Relaxed structures: Fe3O4

The amount of Si in Fe3O4 was varied, by putting it in place of one O atom in cells of 28 and 14 atoms. In each cell the atoms and the lattice relaxed.

Fe3O4 (Fd-3m), spin-polarized, relaxed in HSEsol (our DFT code):
{"group": "Fd-3m", "origin": 2, "cell": {"a": 8.384}, "sites": [["Fe", "8b", 0.125, 0.125, 0.625], ["Fe", "16c", 0, 0, 0], ["O", "32e", 0.0054, 0.0054, 0.2446]]}

Si substituting for O in Fe3O4 (Fd-3m), 6.25% Si, spin-polarized, relaxed in PBEsol (our DFT code) (doubtful):
28
Lattice="-2.8801 -2.8801 -4.0731 -2.8973 -2.9424 4.1293 -5.8695 5.9145 -0.0318" pbc="T T T"
O -5.821 0.307 -2.088
Fe -7.261 1.546 -2.07
O -8.663 2.837 -2.134
O -5.934 2.937 -1.954
Si -2.931 -0.195 -1.862
Fe -2.889 -1.944 -0.656
O -4.468 1.661 -0.174
Fe -5.832 0.144 -0.051
O -7.225 1.632 -0.118
O -4.488 -4.25 0.012
Fe -5.82 2.987 -0.032
O -7.121 4.379 0.046
Fe -5.827 -2.828 0.076
O -4.506 -1.456 0.143
O -7.16 -1.449 0.125
O -4.485 4.384 0.071
Fe -2.908 1.549 0.961
Fe -8.778 1.526 1.055
O -5.725 3.026 1.908
Fe -7.214 -1.431 2.04
Fe -4.434 -1.434 2.047
O -5.824 -0.113 2.015
O -2.868 0.003 2.026
O -3.008 -2.77 2.106
Fe -1.457 -1.452 2.057
Fe -5.826 1.49 3.066
O -4.279 -1.29 3.938
Fe -2.915 -2.904 4.115

Si substituting for O in Fe3O4 (Fd-3m), 6.25% Si, spin-polarized, relaxed in HSE06 (our DFT code):
28
Lattice="-2.9845 -2.9845 -4.2207 -2.9431 -3.0473 4.2359 -5.9633 6.0679 -0.074" pbc="T T T"
O -5.878 0.205 -2.192
Fe -7.403 1.539 -2.178
O -8.883 2.801 -2.235
O -6.023 3.032 -2.105
Si -3.031 -0.138 -1.98
Fe -3.051 -2.034 -0.625
O -4.476 1.607 -0.209
O -4.541 -4.361 -0.06
Fe -5.948 0.079 -0.071
O -7.418 1.597 -0.104
Fe -5.915 3.027 -0.074
Fe -6.016 -2.927 -0.015
O -7.356 -1.488 0.025
O -4.519 4.543 -0.017
O -7.246 4.438 0.08
O -4.7 -1.571 0.214
Fe -2.919 1.583 0.945
Fe -8.989 1.559 1.033
Fe -7.33 -1.462 1.996
O -5.937 -0.068 2.032
O -2.856 0.023 2.003
O -5.873 3.046 1.998
O -3.032 -2.852 2.074
Fe -1.52 -1.456 2.104
Fe -4.519 -1.43 2.103
Fe -5.901 1.485 3.123
O -4.32 -1.392 4.039
Fe -2.972 -3.009 4.229

Si substituting for O in Fe3O4 (Fd-3m), 6.25% Si, spin-polarized, relaxed in HSEsol (our DFT code):
28
Lattice="-2.9564 -2.9564 -4.181 -2.9137 -3.0135 4.1911 -5.9007 6.0009 -0.0708" pbc="T T T"
O -5.812 0.195 -2.166
Fe -7.322 1.519 -2.156
O -8.791 2.778 -2.22
O -5.948 2.986 -2.086
Si -2.999 -0.149 -1.955
Fe -3.019 -2.022 -0.616
O -4.428 1.579 -0.21
O -4.511 -4.304 -0.058
Fe -5.895 0.087 -0.074
O -7.35 1.571 -0.094
Fe -5.853 2.988 -0.077
Fe -5.955 -2.895 -0.019
O -7.271 -1.478 0.023
O -4.472 4.503 -0.022
O -7.171 4.398 0.071
O -4.657 -1.549 0.207
Fe -2.89 1.562 0.939
Fe -8.909 1.537 1.031
Fe -7.246 -1.458 1.974
O -5.87 -0.076 2.006
O -2.836 0.019 1.992
O -5.819 3.018 1.98
O -3.019 -2.812 2.052
Fe -4.473 -1.413 2.077
Fe -1.505 -1.446 2.087
Fe -5.835 1.467 3.089
O -4.274 -1.371 3.992
Fe -2.935 -2.973 4.178

Si substituting for O in Fe3O4 (Fd-3m), 12.5% Si, spin-polarized, relaxed in r2SCAN (VASP) (doubtful):
14
Lattice="-6.0135 0 0 0 6.127 -0.0803 3.0067 -3.0067 -4.2522" pbc="T T T"
O -1.653 1.633 -4.23
O 1.626 1.633 -4.23
Fe -0.014 -1.471 -3.195
O -3.02 3 -2.297
Fe -1.5 1.657 -2.205
Fe 1.473 1.657 -2.205
O -0.014 3.093 -2.169
O -0.014 0.187 -2.146
Si -3.02 -0.121 -2.023
Fe -3.02 4.138 -0.782
O -4.59 1.623 -0.114
O -1.45 1.623 -0.114
Fe -0.014 3.143 -0.103
Fe -0.014 0.095 -0.049

Si substituting for O in Fe3O4 (Fd-3m), 12.5% Si, spin-polarized, relaxed in PBEsol (our DFT code) (doubtful):
14
Lattice="-5.7996 0 0 0 5.9135 -0.0805 2.8998 -2.8998 -4.1009" pbc="T T T"
Fe -2.913 0.131 -4.083
O -1.631 1.542 -4.031
O 1.604 1.542 -4.031
Fe -0.013 -1.404 -3.091
O -2.913 2.824 -2.217
O -0.013 0.304 -2.149
Fe -4.296 1.515 -2.127
Fe -1.529 1.515 -2.127
O -0.013 3 -2.105
Si -2.913 -0.215 -1.882
Fe -2.913 3.963 -0.735
O -4.433 1.684 -0.198
O -1.393 1.684 -0.198
Fe -0.013 0.156 -0.093
